Relaxed structures: CdSnAsSb

Films of CdSnAsSb with (010) faces were cut to different thicknesses. Each has the bulk's composition, and bare surfaces. Indices refer to the conventional cell of the ordered crystal (Cc). On the tetragonal axes of the simpler crystal in which Cd and Sn aren't told apart, (010) is of the type {110}. The in-plane lattice was held at the bulk's, and all atoms relaxed.

The (010) surface of CdSnAsSb (Cc), 4.5 Å film, relaxed in r2SCAN:
8
Lattice="7.7325 0.004 0 -2.4017 7.2485 0 0 0 15.4111" pbc="T T F"
As 3.008 6.336 6.211
Sb 0.296 2.66 6.392
Sn 2.614 4.046 7.225
Cd 5.124 7.237 7.471
Cd 1.257 7.235 7.94
Sn -1.252 4.044 8.186
Sb 4.162 2.662 9.019
As -0.859 6.334 9.2

The (010) surface of CdSnAsSb (Cc), 4.5 Å film, relaxed in PBEsol:
8
Lattice="7.6921 -0.0069 0 -2.3993 7.2063 0 0 0 15.4111" pbc="T T F"
As 3.002 6.31 6.209
Sb 0.275 2.626 6.397
Sn 2.576 4.023 7.236
Cd 5.101 7.177 7.485
Cd 1.255 7.181 7.926
Sn -1.27 4.027 8.175
Sb 4.121 2.623 9.014
As -0.844 6.314 9.202

The (010) surface of CdSnAsSb (Cc), 4.5 Å film, relaxed in r2SCAN+D3(BJ)-ATM:
8
Lattice="7.6993 0.0054 0 -2.39 7.2166 0 0 0 15.4111" pbc="T T F"
As 2.999 6.312 6.203
Sb 0.284 2.649 6.377
Sn 2.607 4.021 7.212
Cd 5.107 7.212 7.47
Cd 1.258 7.209 7.941
Sn -1.243 4.019 8.199
Sb 4.134 2.651 9.034
As -0.851 6.309 9.208

The (010) surface of CdSnAsSb (Cc), 9.0 Å film, relaxed in r2SCAN:
16
Lattice="7.7325 0.004 0 -2.4017 7.2485 0 0 0 19.8864" pbc="T T F"
As 2.814 6.397 6.165
Sb 0.101 2.904 6.381
Cd 7.452 0.143 7.125
Sn 2.587 4.053 7.072
Cd 1.61 7.076 8.46
Sb 4.116 2.651 8.934
Sn -0.973 3.712 8.863
As -0.958 6.372 8.855
Sn 0.228 0.088 11.024
As 0.243 2.747 11.032
Sb 2.915 6.275 10.952
Cd 2.811 3.451 11.427
Sn 3.788 0.429 12.814
Cd 6.251 3.767 12.761
Sb -1.1 6.528 13.506
As 4.015 2.773 13.721

The (010) surface of CdSnAsSb (Cc), 9.0 Å film, relaxed in PBEsol:
16
Lattice="7.6921 -0.0069 0 -2.3993 7.2063 0 0 0 19.8864" pbc="T T F"
As 2.793 6.351 6.164
Sb 0.094 2.88 6.416
Sn 2.565 4.023 7.136
Cd 7.391 0.139 7.153
Cd 1.601 7.022 8.439
As -0.95 6.354 8.83
Sn -0.969 3.699 8.889
Sb 4.091 2.605 8.989
Sb 2.892 6.208 10.898
Sn 0.231 0.096 10.997
As 0.249 2.751 11.056
Cd 2.8 3.419 11.447
Cd 6.192 3.742 12.733
Sn 3.764 0.42 12.75
Sb -1.106 6.483 13.471
As 3.993 2.748 13.722

The (010) surface of CdSnAsSb (Cc), 9.0 Å film, relaxed in r2SCAN+D3(BJ)-ATM:
16
Lattice="7.6993 0.0054 0 -2.39 7.2166 0 0 0 19.8864" pbc="T T F"
As 2.801 6.372 6.166
Sb 0.092 2.888 6.379
Cd 7.42 0.14 7.135
Sn 2.58 4.026 7.064
Cd 1.606 7.057 8.46
Sb 4.098 2.644 8.944
Sn -0.965 3.694 8.863
As -0.948 6.345 8.86
Sb 2.903 6.252 10.942
Sn 0.23 0.086 11.023
As 0.247 2.737 11.026
Cd 2.801 3.448 11.427
Sn 3.775 0.417 12.822
Cd 6.226 3.749 12.752
Sb -1.103 6.497 13.508
As 3.996 2.763 13.721

The (010) surface of CdSnAsSb (Cc), 13.4 Å film, relaxed in r2SCAN:
24
Lattice="7.7325 0.004 0 -2.4017 7.2485 0 0 0 24.3616" pbc="T T F"
As 2.771 6.455 6.164
Sb 0.053 2.926 6.384
Sn 2.537 4.1 7.034
Cd 7.426 0.161 7.13
Cd 1.592 7.092 8.485
Sb 4.065 2.668 8.865
Sn -1.034 3.719 8.865
As -0.977 6.374 8.854
Sn 0.227 0.103 11.015
As 0.196 2.751 11.014
Sb 2.889 6.401 10.973
Cd 2.716 3.585 11.224
Cd -1.15 3.583 13.138
Sn 4.094 0.105 13.347
As 4.062 2.753 13.347
Sb -0.977 6.399 13.389
Sb 0.198 2.666 15.497
Sn 2.832 3.72 15.497
As 2.889 6.376 15.508
Cd -2.275 7.09 15.877
Cd 3.56 0.159 17.232
Sn -1.329 4.098 17.327
Sb 3.92 2.928 17.978
As -1.095 6.453 18.198

The (010) surface of CdSnAsSb (Cc), 13.4 Å film, relaxed in PBEsol:
24
Lattice="7.6921 -0.0069 0 -2.3993 7.2063 0 0 0 24.3616" pbc="T T F"
As 2.756 6.412 6.188
Sb 0.047 2.896 6.433
Sn 2.516 4.067 7.107
Cd 7.372 0.154 7.189
Cd 1.576 7.028 8.483
Sb 4.036 2.613 8.921
Sn -1.037 3.696 8.901
As -0.973 6.348 8.866
Sn 0.231 0.11 11.03
As 0.2 2.753 11.045
Sb 2.859 6.36 10.953
Cd 2.694 3.574 11.227
Cd -1.152 3.578 13.135
Sn 4.077 0.106 13.331
As 4.047 2.75 13.317
Sb -0.987 6.363 13.408
Sb 0.19 2.617 15.44
Sn 2.809 3.693 15.461
As 2.873 6.345 15.496
Cd -2.27 7.031 15.879
Cd 3.526 0.157 17.173
Sn -1.33 4.07 17.254
Sb 3.893 2.892 17.929
As -1.091 6.415 18.173

The (010) surface of CdSnAsSb (Cc), 13.4 Å film, relaxed in r2SCAN+D3(BJ)-ATM:
24
Lattice="7.6993 0.0054 0 -2.39 7.2166 0 0 0 24.3616" pbc="T T F"
As 2.757 6.429 6.174
Sb 0.043 2.91 6.391
Sn 2.529 4.073 7.036
Cd 7.395 0.158 7.147
Cd 1.591 7.07 8.497
Sb 4.045 2.66 8.885
Sn -1.028 3.701 8.874
As -0.967 6.348 8.867
Sn 0.23 0.101 11.021
As 0.197 2.739 11.016
Sb 2.88 6.374 10.974
Cd 2.702 3.573 11.235
Cd -1.148 3.57 13.126
Sn 4.079 0.104 13.34
As 4.046 2.742 13.345
Sb -0.97 6.371 13.388
Sb 0.195 2.657 15.477
Sn 2.821 3.704 15.488
As 2.883 6.351 15.495
Cd -2.259 7.068 15.864
Cd 3.545 0.155 17.214
Sn -1.321 4.071 17.325
Sb 3.893 2.913 17.971
As -1.093 6.427 18.187

The (010) surface of CdSnAsSb (Cc), 17.9 Å film, relaxed in r2SCAN:
32
Lattice="7.7325 0.004 0 -2.4017 7.2485 0 0 0 28.8369" pbc="T T F"
As 2.741 6.464 6.157
Sb 0.03 2.947 6.373
Sn 2.517 4.11 7.03
Cd 7.397 0.183 7.103
Cd 1.573 7.102 8.487
As -1.003 6.396 8.82
Sb 4.049 2.679 8.861
Sn -1.054 3.741 8.856
Sn 0.201 0.13 10.974
As 0.178 2.773 11.005
Sb 2.868 6.411 10.976
Cd 2.705 3.592 11.223
Cd -1.148 3.585 13.153
Sn 4.055 0.103 13.349
As 4.064 2.748 13.343
Sb -1.002 6.396 13.322
Sb 0.198 2.772 15.515
Sn 2.854 3.728 15.488
As 2.863 6.372 15.494
Cd -2.348 7.209 15.683
Cd 1.504 7.217 17.614
As -1.023 6.398 17.832
Sb 4.068 2.787 17.86
Sn -1 3.755 17.863
Sn 0.147 0.117 19.98
As 0.198 2.771 20.017
Sb 2.849 6.303 19.976
Cd 2.774 3.478 20.35
Cd 6.196 3.807 21.734
Sn 3.718 0.486 21.807
Sb -1.171 6.571 22.464
As 3.942 2.84 22.68

The (010) surface of CdSnAsSb (Cc), 17.9 Å film, relaxed in PBEsol:
32
Lattice="7.6921 -0.0069 0 -2.3993 7.2063 0 0 0 28.8369" pbc="T T F"
As 2.725 6.415 6.195
Sb 0.025 2.917 6.438
Sn 2.496 4.073 7.124
Cd 7.342 0.174 7.172
Cd 1.56 7.036 8.499
As -0.997 6.368 8.839
Sb 4.022 2.623 8.942
Sn -1.055 3.718 8.909
Sn 0.205 0.137 10.994
Sb 2.838 6.369 10.971
As 0.186 2.774 11.052
Cd 2.687 3.581 11.255
Cd -1.152 3.57 13.164
Sn 4.031 0.101 13.345
As 4.044 2.742 13.345
Sb -1.016 6.351 13.342
Sb 0.183 2.748 15.495
Sn 2.831 3.704 15.492
As 2.844 6.345 15.492
Cd -2.352 7.173 15.673
Cd 1.488 7.184 17.582
Sn -0.994 3.74 17.843
As -1.013 6.377 17.785
Sb 4.038 2.765 17.866
Sn 0.145 0.115 19.928
Sb 2.822 6.226 19.895
As 0.202 2.765 19.998
Cd 2.759 3.433 20.338
Sn 3.696 0.47 21.713
Cd 6.142 3.778 21.665
Sb -1.175 6.52 22.399
As 3.924 2.812 22.642

The (010) surface of CdSnAsSb (Cc), 17.9 Å film, relaxed in r2SCAN+D3(BJ)-ATM:
32
Lattice="7.6993 0.0054 0 -2.39 7.2166 0 0 0 28.8369" pbc="T T F"
As 2.725 6.439 6.178
Sb 0.019 2.932 6.39
Sn 2.508 4.084 7.042
Cd 7.365 0.179 7.13
Cd 1.572 7.079 8.511
As -0.993 6.37 8.843
Sb 4.03 2.671 8.89
Sn -1.047 3.724 8.876
Sn 0.203 0.129 10.99
As 0.179 2.762 11.018
Sb 2.858 6.383 10.987
Cd 2.692 3.579 11.243
Cd -1.142 3.57 13.155
As 4.049 2.737 13.349
Sb -0.997 6.368 13.331
Sn 4.038 0.103 13.351
Sb 0.198 2.759 15.506
Sn 2.843 3.711 15.486
As 2.854 6.345 15.488
Cd -2.337 7.178 15.682
Cd 1.498 7.188 17.594
Sb 4.053 2.775 17.849
Sn -0.992 3.738 17.847
As -1.016 6.37 17.819
Sb 2.835 6.279 19.947
Sn 0.148 0.116 19.961
As 0.202 2.761 19.994
Cd 2.767 3.471 20.326
Cd 6.17 3.788 21.706
Sn 3.703 0.475 21.795
Sb -1.176 6.54 22.446
As 3.92 2.831 22.659
